Relaxed structures: Te

In pure Te, every Te atom was replaced by S or Se. Each began in the structure of Te, and the atoms and the lattice relaxed within its symmetry.

Te (Pmc21), relaxed in PBE (VASP) (doubtful):
{"group": "Pmc2_1", "cell": {"a": 3.161, "b": 4.568, "c": 9.222}, "sites": [["Te", "2b", 0.5, 0.008, 0.5094], ["Te", "2b", 0.5, 0.4453, 0.2606]]}

S (Pbam), unstable to distortion according to a learned potential, relaxed in PBE (VASP) (doubtful):
{"group": "Pbam", "cell": {"a": 4.734, "b": 8.871, "c": 2.54}, "sites": [["S", "4h", 0.1014, 0.902, 0.5]]}

Se (Pbam), relaxed in PBE (VASP):
{"group": "Pbam", "cell": {"a": 4.428, "b": 8.281, "c": 2.801}, "sites": [["Se", "4h", 0.173, 0.8905, 0.5]]}
